Relaxed structures: CdSnO3

In CdSnO3, a fraction x of the Cd atoms was replaced by Zn. Every composition used one cell of 10 atoms with 2 of these sites, and the atoms and the lattice relaxed.

CdSnO3 (R3c), relaxed in HSE06 (our DFT code):
{"group": "R3c", "cell": {"a": 5.515, "c": 14.059}, "sites": [["Cd", "6a", 0, 0, 0.3771], ["O", "18b", 0.0128, 0.3982, 0.408], ["Sn", "6a", 0, 0, 0.149]]}

CdSnO3 (R3c), relaxed in PBEsol (our DFT code):
{"group": "R3c", "cell": {"a": 5.532, "c": 14.057}, "sites": [["Cd", "6a", 0, 0, 0.1241], ["O", "18b", 0.0627, 0.3488, 0.9247], ["Sn", "6a", 0, 0, 0.3518]]}

CdSnO3 (R3c), relaxed in B1WC (VASP):
{"group": "R3c", "cell": {"a": 5.505, "c": 13.976}, "sites": [["Cd", "6a", 0, 0, 0.3769], ["O", "18b", 0.0139, 0.398, 0.4081], ["Sn", "6a", 0, 0, 0.1487]]}

ZnCdSn2O6 (R3), relaxed in HSE06 (our DFT code):
{"group": "R3", "cell": {"a": 5.39, "c": 14.097}, "sites": [["Cd", "3a", 0, 0, 0.6229], ["O", "9b", 0.0351, 0.6886, 0.4249], ["O", "9b", 0.0682, 0.3554, 0.921], ["Sn", "3a", 0, 0, 0.3531], ["Sn", "3a", 0, 0, 0.8487], ["Zn", "3a", 0, 0, 0.1374]]}

ZnCdSn2O6 (R3), relaxed in B1WC (VASP):
{"group": "R3", "cell": {"a": 5.377, "c": 14.024}, "sites": [["Cd", "3a", 0, 0, 0.3765], ["O", "9b", 0.0143, 0.6471, 0.9086], ["O", "9b", 0.0236, 0.4018, 0.4126], ["Sn", "3a", 0, 0, 0.151], ["Sn", "3a", 0, 0, 0.6464], ["Zn", "3a", 0, 0, 0.8625]]}

ZnSnO3 (R3c), relaxed in HSE06 (our DFT code):
{"group": "R3c", "cell": {"a": 5.264, "c": 14.027}, "sites": [["O", "18b", 0.0145, 0.3108, 0.7451], ["Sn", "6a", 0, 0, 0.1486], ["Zn", "6a", 0, 0, 0.3662]]}

ZnSnO3 (R3c), relaxed in B1WC (VASP):
{"group": "R3c", "cell": {"a": 5.249, "c": 13.945}, "sites": [["O", "18b", 0.0119, 0.3089, 0.7455], ["Sn", "6a", 0, 0, 0.148], ["Zn", "6a", 0, 0, 0.3656]]}
